Relaxed structures: ZrIr2Si

Films of ZrIr2Si with (001) faces were cut to different thicknesses. Each has the bulk's composition, and bare surfaces. Indices refer to the conventional cell of the ordered crystal (Cmcm). The in-plane lattice was held at the bulk's, and all atoms relaxed.

ZrIr2Si (Cmcm), relaxed in r2SCAN+SOC:
{"group": "Cmcm", "cell": {"a": 3.75, "b": 9.601, "c": 6.891}, "sites": [["Ir", "8f", 0, 0.1396, 0.5469], ["Si", "4c", 0, 0.2759, 0.25], ["Zr", "4c", 0, 0.4407, 0.75]]}

The (001) surface of ZrIr2Si (Cmcm), 3.4 Å film, relaxed in r2SCAN:
4
Lattice="5.1649 0.0062 0 -1.3542 3.4802 0 0 0 15.7941" pbc="T T F"
Ir 1.153 0.449 6.628
Zr 4.089 1.591 7.897
Si 1.396 2.547 7.897
Ir 1.153 0.449 9.166

The (001) surface of ZrIr2Si (Cmcm), 3.4 Å film, relaxed in PBEsol:
4
Lattice="5.1291 0 0 -1.3489 3.4668 0 0 0 15.7941" pbc="T T F"
Ir 1.14 0.444 6.623
Zr 4.06 1.58 7.897
Si 1.391 2.537 7.897
Ir 1.14 0.444 9.171

The (001) surface of ZrIr2Si (Cmcm), 3.4 Å film, relaxed in r2SCAN+SOC:
4
Lattice="5.1529 -0.0072 0 -1.3601 3.4954 0 0 0 15.7941" pbc="T T F"
Ir 1.15 0.447 6.619
Zr 4.076 1.586 7.897
Si 1.383 2.55 7.897
Ir 1.15 0.447 9.175

The (001) surface of ZrIr2Si (Cmcm), 6.9 Å film, relaxed in r2SCAN:
8
Lattice="5.1649 0.0062 0 -1.3542 3.4802 0 0 0 19.2345" pbc="T T F"
Ir 1.567 0.61 6.687
Si 1.284 2.503 7.894
Zr 3.926 1.528 7.953
Ir 1.236 0.481 9.46
Ir 2.574 3.005 9.775
Si 2.527 0.983 11.341
Zr -0.115 1.959 11.281
Ir 2.244 2.877 12.547

The (001) surface of ZrIr2Si (Cmcm), 6.9 Å film, relaxed in PBEsol:
8
Lattice="5.1291 0 0 -1.3489 3.4668 0 0 0 19.2345" pbc="T T F"
Ir 1.393 0.542 6.716
Zr 3.943 1.534 7.941
Si 1.323 2.511 7.868
Ir 1.224 0.476 9.446
Ir 2.556 2.99 9.789
Zr -0.163 1.932 11.293
Si 2.457 0.956 11.366
Ir 2.387 2.925 12.518

The (001) surface of ZrIr2Si (Cmcm), 6.9 Å film, relaxed in r2SCAN+SOC:
8
Lattice="5.1529 -0.0072 0 -1.3601 3.4954 0 0 0 19.2345" pbc="T T F"
Ir 1.54 0.599 6.687
Si 1.269 2.506 7.889
Zr 3.905 1.52 7.96
Ir 1.234 0.48 9.462
Ir 2.559 3.008 9.772
Si 2.524 0.982 11.345
Zr -0.113 1.968 11.275
Ir 2.253 2.889 12.547

The (001) surface of ZrIr2Si (Cmcm), 10.3 Å film, relaxed in r2SCAN:
12
Lattice="5.1649 0.0062 0 -1.3542 3.4802 0 0 0 22.6749" pbc="T T F"
Ir 1.809 0.704 6.584
Si 1.202 2.471 7.92
Zr 3.832 1.491 8.047
Ir 1.153 0.449 9.294
Ir 2.464 2.962 9.901
Si 2.36 0.918 11.337
Zr -0.248 1.907 11.337
Ir 2.464 2.962 12.774
Ir 1.153 0.449 13.38
Zr 3.832 1.491 14.628
Si 1.202 2.471 14.755
Ir 1.809 0.704 16.091

The (001) surface of ZrIr2Si (Cmcm), 10.3 Å film, relaxed in PBEsol:
12
Lattice="5.1291 0 0 -1.3489 3.4668 0 0 0 22.6749" pbc="T T F"
Ir 1.731 0.674 6.607
Si 1.205 2.465 7.931
Zr 3.819 1.486 8.02
Ir 1.151 0.448 9.311
Ir 2.46 2.953 9.906
Si 2.356 0.917 11.337
Zr -0.238 1.903 11.337
Ir 2.46 2.953 12.768
Ir 1.151 0.448 13.364
Zr 3.819 1.486 14.655
Si 1.205 2.465 14.744
Ir 1.731 0.674 16.068

The (001) surface of ZrIr2Si (Cmcm), 10.3 Å film, relaxed in r2SCAN+SOC:
12
Lattice="5.1529 -0.0072 0 -1.3601 3.4954 0 0 0 22.6749" pbc="T T F"
Ir 1.761 0.685 6.6
Si 1.204 2.481 7.918
Zr 3.828 1.489 8.037
Ir 1.156 0.45 9.306
Ir 2.456 2.968 9.905
Si 2.361 0.919 11.337
Zr -0.242 1.918 11.337
Ir 2.456 2.968 12.77
Ir 1.156 0.45 13.369
Zr 3.828 1.489 14.638
Si 1.204 2.481 14.757
Ir 1.761 0.685 16.075

The (001) surface of ZrIr2Si (Cmcm), 13.8 Å film, relaxed in r2SCAN:
16
Lattice="5.1649 0.0062 0 -1.3542 3.4802 0 0 0 26.1153" pbc="T T F"
Ir 1.852 0.721 6.596
Si 1.329 2.521 7.912
Zr 3.964 1.543 8.003
Ir 1.296 0.504 9.328
Ir 2.621 3.023 9.83
Si 2.473 0.962 11.365
Zr -0.142 1.948 11.355
Ir 2.549 2.995 12.665
Ir 1.262 0.491 13.451
Zr 3.953 1.538 14.76
Si 1.338 2.524 14.751
Ir 1.19 0.463 16.285
Ir 2.515 2.982 16.787
Zr -0.154 1.944 18.112
Si 2.481 0.966 18.203
Ir 1.958 2.766 19.519

The (001) surface of ZrIr2Si (Cmcm), 13.8 Å film, relaxed in PBEsol:
16
Lattice="5.1291 0 0 -1.3489 3.4668 0 0 0 26.1153" pbc="T T F"
Ir 1.737 0.676 6.627
Si 1.314 2.507 7.925
Zr 3.932 1.53 7.983
Ir 1.274 0.496 9.348
Ir 2.594 3.005 9.846
Si 2.455 0.955 11.368
Zr -0.144 1.94 11.357
Ir 2.534 2.982 12.668
Ir 1.246 0.485 13.447
Si 1.325 2.512 14.748
Zr 3.924 1.527 14.759
Ir 1.186 0.462 16.269
Ir 2.507 2.971 16.767
Zr -0.152 1.937 18.132
Si 2.466 0.96 18.19
Ir 2.043 2.791 19.488

The (001) surface of ZrIr2Si (Cmcm), 13.8 Å film, relaxed in r2SCAN+SOC:
16
Lattice="5.1529 -0.0072 0 -1.3601 3.4954 0 0 0 26.1153" pbc="T T F"
Ir 1.781 0.693 6.618
Si 1.322 2.527 7.909
Zr 3.95 1.537 7.997
Ir 1.288 0.501 9.345
Ir 2.602 3.025 9.837
Si 2.466 0.96 11.369
Zr -0.143 1.957 11.356
Ir 2.533 2.998 12.662
Ir 1.26 0.49 13.453
Si 1.327 2.528 14.747
Zr 3.935 1.531 14.76
Ir 1.191 0.463 16.278
Ir 2.504 2.987 16.77
Zr -0.157 1.951 18.119
Si 2.471 0.961 18.206
Ir 2.012 2.795 19.497
